Relaxed structures: YSc2AlN4

In YSc2AlN4, one Y atom in 4 was replaced by Zr or Hf. All runs used one cell of 32 atoms, in which the atoms and the lattice relaxed.

Zr substituting for Y in YSc2AlN4 (P2/m), 1 in 4, relaxed in PBE (VASP):
{"group": "C2/m", "cell": {"a": 11.124, "b": 6.384, "c": 10.547, "beta": 99.7}, "sites": [["Al", "8j", 0.1279, 0.2511, 0.2506], ["N", "4i", 0.0618, 0.5, 0.3624], ["N", "4i", 0.0627, 0, 0.365], ["N", "4i", 0.1825, 0, 0.1304], ["N", "4i", 0.1878, 0.5, 0.1355], ["N", "8j", 0.0631, 0.2417, 0.8746], ["N", "8j", 0.1861, 0.2518, 0.6335], ["Sc", "4e", 0.25, 0.25, 0], ["Sc", "4h", 0, 0.2493, 0.5], ["Sc", "4i", 0.1237, 0, 0.7511], ["Sc", "4i", 0.1243, 0.5, 0.7511], ["Y", "2b", 0, 0.5, 0], ["Y", "4i", 0.2498, 0.5, 0.4995], ["Zr", "2a", 0, 0, 0]]}

Hf substituting for Y in YSc2AlN4 (P2/m), 1 in 4, relaxed in PBE (VASP):
{"group": "C2/m", "cell": {"a": 11.108, "b": 6.38, "c": 10.536, "beta": 99.74}, "sites": [["Al", "8j", 0.1271, 0.2505, 0.2501], ["Hf", "2a", 0, 0, 0], ["N", "4i", 0.0615, 0.5, 0.3618], ["N", "4i", 0.0626, 0, 0.3651], ["N", "4i", 0.1812, 0, 0.1293], ["N", "4i", 0.1879, 0.5, 0.135], ["N", "8j", 0.0621, 0.2399, 0.8752], ["N", "8j", 0.1862, 0.2522, 0.6339], ["Sc", "4e", 0.25, 0.25, 0], ["Sc", "4h", 0, 0.2491, 0.5], ["Sc", "4i", 0.1238, 0, 0.7513], ["Sc", "4i", 0.1244, 0.5, 0.7512], ["Y", "2b", 0, 0.5, 0], ["Y", "4i", 0.2496, 0.5, 0.4993]]}
